Relaxed structures: GeSiC

Biaxial strain was applied to GeSiC in the (001) plane. Positive strain is tensile. Indices refer to the conventional cell of the ordered crystal (I-4m2). The atoms and the rest of the lattice relaxed, so that the only stress is the imposed one.

GeSiC (I-4m2), relaxed in r2SCAN (VASP):
{"group": "I-4m2", "cell": {"a": 3.383, "c": 14.665}, "sites": [["C", "4e", 0, 0, 0.1734], ["Ge", "2b", 0, 0, 0.5], ["Ge", "2d", 0, 0.5, 0.75], ["Si", "4f", 0, 0.5, 0.1042]]}

GeSiC (I-4m2), relaxed in PBEsol (VASP):
{"group": "I-4m2", "cell": {"a": 3.325, "c": 14.981}, "sites": [["C", "4e", 0, 0, 0.1738], ["Ge", "2b", 0, 0, 0.5], ["Ge", "2d", 0, 0.5, 0.75], ["Si", "4f", 0, 0.5, 0.1073]]}

GeSiC (I-4m2), -1.5% biaxial strain in the (001) plane, relaxed in r2SCAN (VASP):
{"group": "I-4m2", "cell": {"a": 3.332, "c": 14.875}, "sites": [["C", "4e", 0, 0, 0.3266], ["Ge", "2a", 0, 0, 0], ["Ge", "2c", 0, 0.5, 0.25], ["Si", "4f", 0, 0.5, 0.6051]]}

GeSiC (I-4m2), -1.5% biaxial strain in the (001) plane, relaxed in PBEsol (VASP):
{"group": "I-4m2", "cell": {"a": 3.275, "c": 15.156}, "sites": [["C", "4e", 0, 0, 0.1739], ["Ge", "2b", 0, 0, 0.5], ["Ge", "2d", 0, 0.5, 0.75], ["Si", "4f", 0, 0.5, 0.1078]]}

GeSiC (I-4m2), +1.5% biaxial strain in the (001) plane, relaxed in r2SCAN (VASP):
{"group": "I-4m2", "cell": {"a": 3.433, "c": 14.516}, "sites": [["C", "4e", 0, 0, 0.1736], ["Ge", "2b", 0, 0, 0.5], ["Ge", "2d", 0, 0.5, 0.75], ["Si", "4f", 0, 0.5, 0.1041]]}

GeSiC (I-4m2), +1.5% biaxial strain in the (001) plane, relaxed in PBEsol (VASP):
{"group": "I-4m2", "cell": {"a": 3.374, "c": 14.752}, "sites": [["C", "4e", 0, 0, 0.3262], ["Ge", "2a", 0, 0, 0], ["Ge", "2c", 0, 0.5, 0.25], ["Si", "4f", 0, 0.5, 0.6061]]}

GeSiC (I-4m2), +3% biaxial strain in the (001) plane, relaxed in r2SCAN (VASP):
{"group": "I-4m2", "cell": {"a": 3.484, "c": 14.37}, "sites": [["C", "4e", 0, 0, 0.1738], ["Ge", "2b", 0, 0, 0.5], ["Ge", "2d", 0, 0.5, 0.75], ["Si", "4f", 0, 0.5, 0.104]]}

GeSiC (I-4m2), +3% biaxial strain in the (001) plane, relaxed in PBEsol (VASP):
{"group": "I-4m2", "cell": {"a": 3.424, "c": 14.514}, "sites": [["C", "4e", 0, 0, 0.1739], ["Ge", "2b", 0, 0, 0.5], ["Ge", "2d", 0, 0.5, 0.75], ["Si", "4f", 0, 0.5, 0.1052]]}

GeSiC (I-4m2), +3% biaxial strain in the (001) plane, other dimensions held, relaxed in r2SCAN (VASP):
{"group": "I-4m2", "cell": {"a": 3.484, "c": 14.665}, "sites": [["C", "4e", 0, 0, 0.1736], ["Ge", "2b", 0, 0, 0.5], ["Ge", "2d", 0, 0.5, 0.75], ["Si", "4f", 0, 0.5, 0.1037]]}

GeSiC (I-4m2), +3% biaxial strain in the (001) plane, other dimensions held, relaxed in PBEsol (VASP):
{"group": "I-4m2", "cell": {"a": 3.424, "c": 14.984}, "sites": [["C", "4e", 0, 0, 0.1737], ["Ge", "2b", 0, 0, 0.5], ["Ge", "2d", 0, 0.5, 0.75], ["Si", "4f", 0, 0.5, 0.1054]]}
